TaIr2RuSi2 (I4mm)

This crystal was derived from TaRu3Si2 (P4/mmm) by replacing 66.7% of the Ru by Ir in an ordered pattern.

Method
Structure relaxed by r2SCAN in our DFT code. Relaxed separately: the hybrid HSE06 (our DFT code) and PBEsol (our DFT code).

Computing times, on virtual CPUs of a shared AMD EPYC server
Method | k-points | One run
r2SCAN (our DFT code) | 7×7×7 | 84 s on 1 CPU
r2SCAN (VASP) | 7×7×7 | not given
PBEsol (our DFT code) | 7×7×7 | 47 s on 1 CPU
OFR2 (VASP) | 7×7×7 | not given
r2SCAN+D3(BJ) (our DFT code) | 7×7×7 | 67 s on 1 CPU
HISS (our DFT code) | 7×7×7 | 1.7 min on 8 CPUs
HSE06 (our DFT code) | 7×7×7 | 70 s on 12 CPUs
One run is the wall time to compute the 12-atom cell from scratch, at fixed geometry with those k-points, plus any analysis of its bands, orbitals and charges, which differs between methods.

HSE06 tends to make a metal's bands too wide and its moments too large, so a GGA is often nearer to measurement. The density of states is a broadened average over interpolated bands, and can be 20% or more from the value at the Fermi level itself. A review of the runs doubts the density of states, as the average over energy may be far from the value at the Fermi level itself, and can even change the other way.

Properties
Property | Method and value
Formation energy (eV/atom) | r2SCAN gives −0.651, HSE06 gives −0.805, PBEsol gives −0.669
Volume per atom (Å³) | r2SCAN gives 13.68, HSE06 gives 13.55, PBEsol gives 13.58
Bulk modulus (GPa) | r2SCAN gives 289, HSE06 gives 299, PBEsol gives 291
Density of states within 0.4 eV of E_F (states/eV per atom) | r2SCAN gives 0.25, HSE06 gives 0.17, PBEsol gives 0.30
Shear modulus (GPa) | r2SCAN gives 134, PBEsol gives 141
Debye temperature from elasticity (K) | r2SCAN gives 422, PBEsol gives 431

It has no band gap in r2SCAN. It has none in HISS or HSE06 either.

Stability
At 0 K, PBEsol finds no imaginary vibration at the zone centre. Its r2SCAN energy of mixing from TaRu3Si2 and TaIr3Si2 in the P4/mmm structure is −99 meV/atom.

Structure
The crystal is tetragonal (I4mm). Its primitive cell in extended XYZ format, in Å:
12
Lattice="-2.8721 2.8721 0 -2.8721 -2.8721 0 2.8721 0 9.947" pbc="T T T"
Si 0 0 3.389
Si -2.872 0 3.389
Si 0 0 6.496
Si -2.872 0 6.496
Ir -1.436 -1.436 4.978
Ir -1.436 1.436 2.037
Ir -1.436 -1.436 7.932
Ir -1.436 1.436 7.904
Ru -1.436 1.436 4.984
Ru -1.436 -1.436 2.054
Ta 0 0 0.037
Ta -2.872 0 0.037